Monoclinic KSeO2H from first principles

KSeO2H was built from KSeO2F (P21/m) by replacing F by H.

How was it computed?
We optimised the atoms and lattice with plane-wave PBEsol in our DFT code, keeping the symmetry. For comparison we relaxed it with the hybrid HSE06 (our DFT code) and the machine-learned potential SevenNet-0.

Computing times, on virtual CPUs of a shared AMD EPYC server
Method | k-points | One run
PBEsol (our DFT code) | 6×4×4 | 20 s on 1 CPU
r2SCAN (our DFT code) | 6×4×4 | 29 s on 1 CPU
MGGAC (VASP) | 6×4×4 | not given
RS-DDH (our DFT code) | 3×2×2 | 28 s on 1 CPU
HSE06 (our DFT code) | 4×3×3 | 50 s on 1 CPU
SevenNet-0 | n/a | under 1 s on 1 CPU
One run is the wall time to compute the 10-atom cell from scratch, at fixed geometry with those k-points, plus any analysis of its bands, orbitals and charges, which differs between methods. One run of RS-DDH (our DFT code) leaves out the run for its permittivity. Semilocal runs correct the energies, forces and stresses of HSE06 (our DFT code) for a coarse k-mesh, and a single run's time leaves them out.

The HSE06 k-mesh is coarse, which can put its gap about 0.05 eV off.

What does the calculation predict?
Property | Method and value
Band gap (eV) | PBEsol gives 2.49, HSE06 gives 4.07
Formation energy (eV/atom) | PBEsol gives −0.935, HSE06 gives −0.895, SevenNet-0 gives −0.943
Volume per atom (Å³) | PBEsol gives 16.63, HSE06 gives 18.28, SevenNet-0 gives 18.14
Mean static permittivity | PBEsol gives 6.0

In PBEsol the gap is nearly direct; the conduction edge is mainly Se p and H s. Local-orbital LDA in the program CP2K disagrees on the volume per atom, giving 15.03 Å³. The hybrid RS-DDH in our DFT code disagrees on the band gap, giving 5.16 eV.

What is known of its stability?
At 0 K, PBEsol finds no imaginary vibration at the zone centre, though SevenNet-0 finds it unstable against strain.

Where are the atoms?
The crystal is monoclinic (P21/m). Its primitive cell in JSON:
{"lattice_angstrom": [[-4.0077, 0.0, -0.1955], [0.0, -6.1778, 0.0], [2.3428, 0.0, 6.8319]], "species": ["O", "O", "O", "O", "H", "H", "K", "K", "Se", "Se"], "fractional": [[0.4088, 0.0304, 0.7358], [0.5912, 0.9696, 0.2642], [0.5912, 0.5304, 0.2642], [0.4088, 0.4696, 0.7358], [0.1443, 0.25, 0.9333], [0.8557, 0.75, 0.0667], [0.1638, 0.25, 0.3666], [0.8362, 0.75, 0.6334], [0.4942, 0.25, 0.8876], [0.5058, 0.75, 0.1124]]}